Relaxed structures: UCuGa

Films of UCuGa with (10-10) faces were cut to different thicknesses. Each has the bulk's composition, and bare surfaces. The in-plane lattice was held at the bulk's, and all atoms relaxed.

UCuGa (P63/mmc), spin-polarized, relaxed in LDA:
{"group": "P6_3/mmc", "cell": {"a": 4.534, "c": 5.444}, "sites": [["Cu", "2c", "1/3", "2/3", 0.25], ["Ga", "2d", "1/3", "2/3", 0.75], ["U", "2a", 0, 0, 0]]}

The (10-10) surface of UCuGa (P63/mmc), 4.0 Å film, spin-polarized, relaxed in PBEsol:
6
Lattice="4.573 0 0 0 5.5419 0 0 0 15.6402" pbc="T T F"
Ga 0 4.156 6.499
Cu 0 1.385 6.599
U 2.286 0 7.82
U 2.286 2.771 7.82
Cu 0 4.156 9.042
Ga 0 1.385 9.142

The (10-10) surface of UCuGa (P63/mmc), 4.0 Å film, spin-polarized, relaxed in LDA:
6
Lattice="4.5338 0 0 0 5.4441 0 0 0 15.6402" pbc="T T F"
Ga 0 4.083 6.503
Cu 0 1.361 6.63
U 2.267 0 7.82
U 2.267 2.722 7.82
Cu 0 4.083 9.011
Ga 0 1.361 9.137

The (10-10) surface of UCuGa (P63/mmc), 7.9 Å film, spin-polarized, relaxed in PBEsol:
12
Lattice="4.573 0 0 0 5.5419 0 0 0 19.6005" pbc="T T F"
Ga 0 4.156 6.5
Cu 0 1.385 6.663
U 2.286 2.845 7.775
U 2.286 5.468 7.775
Ga 0 1.385 9.174
Cu 0 4.156 9.184
Cu 2.286 1.385 10.417
Ga 2.286 4.156 10.426
U 0 0.074 11.826
U 0 2.697 11.826
Cu 2.286 4.156 12.938
Ga 2.286 1.385 13.1

The (10-10) surface of UCuGa (P63/mmc), 7.9 Å film, spin-polarized, relaxed in LDA:
12
Lattice="4.5338 0 0 0 5.4441 0 0 0 19.6005" pbc="T T F"
Ga 0 4.083 6.533
Cu 0 1.361 6.714
U 2.267 2.796 7.792
U 2.267 5.37 7.792
Ga 0 1.361 9.187
Cu 0 4.083 9.194
Cu 2.267 1.361 10.407
Ga 2.267 4.083 10.413
U 0 0.074 11.808
U 0 2.648 11.808
Cu 2.267 4.083 12.887
Ga 2.267 1.361 13.068

The (10-10) surface of UCuGa (P63/mmc), 11.9 Å film, spin-polarized, relaxed in PBEsol:
18
Lattice="4.573 0 0 0 5.5419 0 0 0 23.5609" pbc="T T F"
Ga 0 4.156 6.484
Cu 0 1.385 6.621
U 2.286 2.802 7.775
U 2.286 5.511 7.775
Ga 0 1.385 9.147
Cu 0 4.156 9.136
Cu 2.286 1.385 10.427
Ga 2.286 4.156 10.428
U 0 0 11.78
U 0 2.771 11.78
Ga 2.286 1.385 13.133
Cu 2.286 4.156 13.134
Cu 0 1.385 14.425
Ga 0 4.156 14.414
U 2.286 0.031 15.786
U 2.286 2.74 15.786
Cu 0 4.156 16.94
Ga 0 1.385 17.077

The (10-10) surface of UCuGa (P63/mmc), 11.9 Å film, spin-polarized, relaxed in LDA:
18
Lattice="4.5338 0 0 0 5.4441 0 0 0 23.5609" pbc="T T F"
Ga 0 4.083 6.527
Cu 0 1.361 6.719
U 2.267 2.799 7.811
U 2.267 5.367 7.811
Ga 0 1.361 9.175
Cu 0 4.083 9.167
Cu 2.267 1.361 10.424
Ga 2.267 4.083 10.45
U 0 0 11.78
U 0 2.722 11.78
Ga 2.267 1.361 13.111
Cu 2.267 4.083 13.137
Cu 0 1.361 14.394
Ga 0 4.083 14.386
U 2.267 0.077 15.75
U 2.267 2.645 15.75
Cu 0 4.083 16.842
Ga 0 1.361 17.034

The (10-10) surface of UCuGa (P63/mmc), 15.8 Å film, spin-polarized, relaxed in PBEsol:
24
Lattice="4.573 0 0 0 5.5419 0 0 0 27.5212" pbc="T T F"
Ga 0 4.156 6.488
Cu 0 1.385 6.644
U 2.286 2.816 7.779
U 2.286 5.497 7.779
Cu 0 4.156 9.149
Ga 0 1.385 9.156
Cu 2.286 1.385 10.425
Ga 2.286 4.156 10.433
U 0 0.013 11.788
U 0 2.758 11.788
Ga 2.286 1.385 13.102
Cu 2.286 4.156 13.092
Cu 0 1.385 14.429
Ga 0 4.156 14.419
U 2.286 2.784 15.733
U 2.286 5.529 15.733
Ga 0 1.385 17.088
Cu 0 4.156 17.096
Cu 2.286 1.385 18.372
Ga 2.286 4.156 18.365
U 0 0.045 19.742
U 0 2.726 19.742
Cu 2.286 4.156 20.877
Ga 2.286 1.385 21.033

The (10-10) surface of UCuGa (P63/mmc), 15.8 Å film, spin-polarized, relaxed in LDA:
24
Lattice="4.5338 0 0 0 5.4441 0 0 0 27.5212" pbc="T T F"
Ga 0 4.083 6.549
Cu 0 1.361 6.741
U 2.267 2.806 7.831
U 2.267 5.36 7.831
Ga 0 1.361 9.188
Cu 0 4.083 9.206
Cu 2.267 1.361 10.434
Ga 2.267 4.083 10.476
U 0 0.051 11.805
U 0 2.671 11.805
Ga 2.267 1.361 13.122
Cu 2.267 4.083 13.077
Cu 0 1.361 14.444
Ga 0 4.083 14.399
U 2.267 2.773 15.716
U 2.267 5.393 15.716
Ga 0 1.361 17.045
Cu 0 4.083 17.087
Cu 2.267 1.361 18.315
Ga 2.267 4.083 18.333
U 0 0.084 19.69
U 0 2.638 19.69
Cu 2.267 4.083 20.78
Ga 2.267 1.361 20.972
